Relaxed structures: CoO

Biaxial strain was applied to CoO in the (0001) plane. Positive strain is tensile. The atoms and the rest of the lattice relaxed, so that the only stress is the imposed one.

CoO (R3m), spin-polarized, relaxed in PBEsol (VASP):
{"group": "R3m", "cell": {"a": 3.139, "c": 7.435}, "sites": [["Co", "3a", 0, 0, 0], ["O", "3a", 0, 0, 0.25]]}

CoO (R3m), -1% biaxial strain in the (0001) plane, spin-polarized, relaxed in PBEsol (VASP):
{"group": "R3m", "cell": {"a": 3.108, "c": 7.514}, "sites": [["Co", "3a", 0, 0, 0.0014], ["O", "3a", 0, 0, 0.2486]]}

CoO (R3m), -2% biaxial strain in the (0001) plane, spin-polarized, relaxed in PBEsol (VASP):
{"group": "R3m", "cell": {"a": 3.076, "c": 7.604}, "sites": [["Co", "3a", 0, 0, 0.9972], ["O", "3a", 0, 0, 0.7528]]}
